Relaxed structures: ScAlO3

Films of ScAlO3 with (11-20) faces were cut to different thicknesses. Each has the bulk's composition, and bare surfaces. Indices refer to the conventional cell of the ordered crystal (R3m). The in-plane lattice was held at the bulk's, and all atoms relaxed.

The (11-20) surface of ScAlO3 (R3m), 6.4 Å film, relaxed in PBEsol (VASP):
20
Lattice="6.1083 0 0 -1.6828 5.292 0 0 0 17.8091" pbc="T T F"
O 2.51 3.824 6.396
O -0.246 5.056 6.432
O 4.557 2.392 6.6
Sc 2.321 1.702 6.662
Al 4.296 4.151 6.693
Sc 1.212 4.257 7.895
O 0.82 2.199 7.952
Al 5.146 1.556 8.052
O 3.262 0.954 8.216
O 3.963 5.101 8.215
O 4.805 2.455 9.594
O 2.421 3.6 9.593
Al 4.305 4.202 9.757
Sc 2.054 1.611 9.914
O -0.021 4.845 9.857
Al 5.137 1.505 11.116
Sc 1.48 4.348 11.147
O 3.716 5.038 11.209
O 3.352 1.178 11.413
O 0.595 2.41 11.377

The (11-20) surface of ScAlO3 (R3m), 8.0 Å film, relaxed in PBEsol (VASP):
25
Lattice="6.1083 0 0 -1.6828 5.292 0 0 0 19.4122" pbc="T T F"
O 0.586 0.313 5.863
O 2.529 3.526 6.445
Sc 1.91 1.565 6.52
Al 4.162 4.292 6.66
O -0.772 3.067 7.093
O 3.349 0.871 7.757
Al 5.241 1.58 8.085
Sc 1.277 4.037 8.086
O 1.004 1.94 8.274
O 3.896 5.1 8.253
Sc 2.444 1.49 9.706
O 4.647 2.255 9.706
O 2.476 3.573 9.706
Al 4.341 4.152 9.706
O 0.064 4.666 9.706
O 1.004 1.94 11.139
O 3.896 5.1 11.159
Al 5.241 1.58 11.327
Sc 1.277 4.037 11.326
O 3.349 0.871 11.655
O -0.772 3.067 12.319
Al 4.162 4.292 12.752
Sc 1.91 1.565 12.892
O 2.529 3.526 12.967
O 0.586 0.313 13.549

The (11-20) surface of ScAlO3 (R3m), 9.6 Å film, relaxed in PBEsol (VASP):
30
Lattice="6.1083 0 0 -1.6828 5.292 0 0 0 21.0152" pbc="T T F"
O 0.555 0.357 5.872
O 2.496 3.576 6.439
Sc 1.903 1.6 6.505
Al 4.122 4.349 6.681
O -0.824 3.121 7.124
O 3.328 0.91 7.771
Al 5.213 1.619 8.094
Sc 1.235 4.053 8.086
O 0.968 1.968 8.234
O 3.89 5.152 8.29
O 2.515 3.537 9.62
Sc 2.361 1.487 9.679
O 4.723 2.284 9.738
Al 4.368 4.132 9.692
O 0.064 4.674 9.717
Al 5.21 1.486 11.323
O 0.906 2.028 11.298
Sc 1.52 4.133 11.336
O 3.881 4.93 11.278
O 3.357 0.891 11.396
O 4.732 2.506 12.726
O 0.126 4.614 12.782
Sc 2.077 1.407 12.93
Al 4.372 4.265 12.921
O 2.487 3.556 13.244
O 0.017 0.475 13.892
Al 4.963 1.703 14.334
Sc 1.062 4.246 14.51
O 3.337 0.93 14.576
O -0.286 3.003 15.143

The (11-20) surface of ScAlO3 (R3m), 11.2 Å film, relaxed in PBEsol (VASP):
35
Lattice="6.1083 0 0 -1.6828 5.292 0 0 0 22.6183" pbc="T T F"
O 0.565 0.369 5.888
O 2.452 3.644 6.394
Sc 1.832 1.672 6.523
Al 4.127 4.329 6.614
O 5.149 2.988 6.945
O 3.277 0.999 7.813
Al 5.192 1.653 8.079
Sc 1.496 4.209 8.133
O 0.927 2.074 8.255
O 3.774 5.119 8.259
O 0.042 4.699 9.605
Sc 2.316 1.522 9.69
Al 4.36 4.15 9.702
O 4.738 2.313 9.752
O 2.529 3.576 9.76
O 3.411 0.79 11.309
Al 5.217 1.424 11.309
O 0.89 2.012 11.309
Sc 1.217 4.081 11.309
O 4.109 4.97 11.309
Sc 2.316 1.522 12.928
O 4.738 2.313 12.867
O 2.529 3.576 12.859
Al 4.36 4.15 12.916
O 0.042 4.699 13.013
O 0.927 2.074 14.363
O 3.774 5.119 14.36
Al 5.192 1.653 14.54
Sc 1.496 4.209 14.485
O 3.277 0.999 14.806
O 5.149 2.988 15.673
Al 4.127 4.329 16.004
Sc 1.832 1.672 16.096
O 2.452 3.644 16.224
O 0.565 0.369 16.731
